Monoclinic CdHg2S3 from first principles

CdHg2S3 was built from CdHg2Te3 (Cm; itself made from HgTe by substitution) by replacing Te by S.

Method
PBEsol: plane-wave DFT (GPAW), gave the structure
HSE06: hybrid DFT (VASP), at the PBEsol geometry
PET-OMAD-S: machine-learned potential, relaxed for itself

Computing times, on virtual CPUs of a shared server
Method | k-points | One run
PBEsol (GPAW) | 4×4×4 | 2.8 min on 8 CPUs
r2SCAN (VASP) | 4×4×4 | not given
HSE06 (VASP) | 2×2×2 | not given
PET-OMAD-S | n/a | under 1 s on 1 CPU
One run is the wall time to compute the 12-atom cell from scratch, at fixed geometry with those k-points, plus any analysis of its bands, orbitals and charges, which differs between methods.

Spin-orbit coupling is left out of the properties listed below, though the crystal holds Hg. The formation energy's elemental references include the S8 molecule.

Properties
Method | Band gap (eV) | Formation energy (eV/atom) | Volume per atom (Å³) | Bulk modulus (GPa)
PBEsol | 0.00 | −0.360 | 25.28 | n/a
HSE06 | 0.97 | n/a | n/a | n/a
PET-OMAD-S | n/a | −0.334 | 25.12 | 59

It has no band gap in PBEsol.

Stability
At 0 K, PET-OMAD-S finds no imaginary vibration at the zone centre.

Structure
{"space_group": "Cm (No. 8)", "abc_angstrom": [7.19, 12.454, 7.187], "angles": [90, 109.49, 90], "sites": [["Cd", "4b", 0.4996, 0.1665, 0.999], ["S", "2a", 0.1247, 0, 0.3758], ["S", "4b", 0.1241, 0.3336, 0.3714], ["S", "4b", 0.1272, 0.1683, 0.8774], ["S", "2a", 0.6228, 0, 0.8772], ["Hg", "2a", 0.9998, 0, 0.999], ["Hg", "4b", 0.0001, 0.1674, 0.5009], ["Hg", "2a", 0.5007, 0, 0.5007]]}

Cd has 4 S at 2.52 Å; Hg has 4 S at 2.55 to 2.56 Å.